Relaxed structures: V4Fe5Ge

In V4Fe5Ge, every V atom was replaced by Nb, Ta or W. Each began in the structure of V4Fe5Ge, and the atoms and the lattice relaxed within its symmetry.

V4Fe5Ge (P4/mmm), spin-polarized, relaxed in r2SCAN (VASP) (doubtful):
{"group": "P4/mmm", "cell": {"a": 2.958, "c": 14.334}, "sites": [["Fe", "1c", 0.5, 0.5, 0], ["Fe", "2h", 0.5, 0.5, 0.2035], ["Fe", "2h", 0.5, 0.5, 0.3983], ["Ge", "1b", 0, 0, 0.5], ["V", "2g", 0, 0, 0.1026], ["V", "2g", 0, 0, 0.3071]]}

Nb4Fe5Ge (P4/mmm), spin-polarized, relaxed in PBEsol (VASP):
{"group": "P4/mmm", "cell": {"a": 3.015, "c": 14.782}, "sites": [["Fe", "1c", 0.5, 0.5, 0], ["Fe", "2h", 0.5, 0.5, 0.2074], ["Fe", "2h", 0.5, 0.5, 0.4092], ["Ge", "1b", 0, 0, 0.5], ["Nb", "2g", 0, 0, 0.1032], ["Nb", "2g", 0, 0, 0.3098]]}

Ta4Fe5Ge (P4/mmm), spin-polarized, relaxed in PBEsol (VASP):
{"group": "P4/mmm", "cell": {"a": 3.019, "c": 14.748}, "sites": [["Fe", "1c", 0.5, 0.5, 0], ["Fe", "2h", 0.5, 0.5, 0.2079], ["Fe", "2h", 0.5, 0.5, 0.4089], ["Ge", "1b", 0, 0, 0.5], ["Ta", "2g", 0, 0, 0.1031], ["Ta", "2g", 0, 0, 0.3095]]}

W4Fe5Ge (P4/mmm), spin-polarized, relaxed in PBEsol (VASP):
{"group": "P4/mmm", "cell": {"a": 2.982, "c": 14.471}, "sites": [["Fe", "1c", 0.5, 0.5, 0], ["Fe", "2h", 0.5, 0.5, 0.2041], ["Fe", "2h", 0.5, 0.5, 0.4063], ["Ge", "1b", 0, 0, 0.5], ["W", "2g", 0, 0, 0.1031], ["W", "2g", 0, 0, 0.3071]]}

Ta4Fe5Ge (P4/mmm), held on the lattice of V4Fe5Ge, spin-polarized, relaxed in r2SCAN (VASP):
{"group": "P4/mmm", "cell": {"a": 2.958, "c": 14.337}, "sites": [["Fe", "1c", 0.5, 0.5, 0], ["Fe", "2h", 0.5, 0.5, 0.2081], ["Fe", "2h", 0.5, 0.5, 0.4101], ["Ge", "1b", 0, 0, 0.5], ["Ta", "2g", 0, 0, 0.1033], ["Ta", "2g", 0, 0, 0.3103]]}

Ta4Fe5Ge (P4/mmm), held on the lattice of V4Fe5Ge, spin-polarized, relaxed in PBEsol (VASP):
{"group": "P4/mmm", "cell": {"a": 2.854, "c": 14.023}, "sites": [["Fe", "1c", 0.5, 0.5, 0], ["Fe", "2h", 0.5, 0.5, 0.2069], ["Fe", "2h", 0.5, 0.5, 0.4105], ["Ge", "1b", 0, 0, 0.5], ["Ta", "2g", 0, 0, 0.1029], ["Ta", "2g", 0, 0, 0.3086]]}
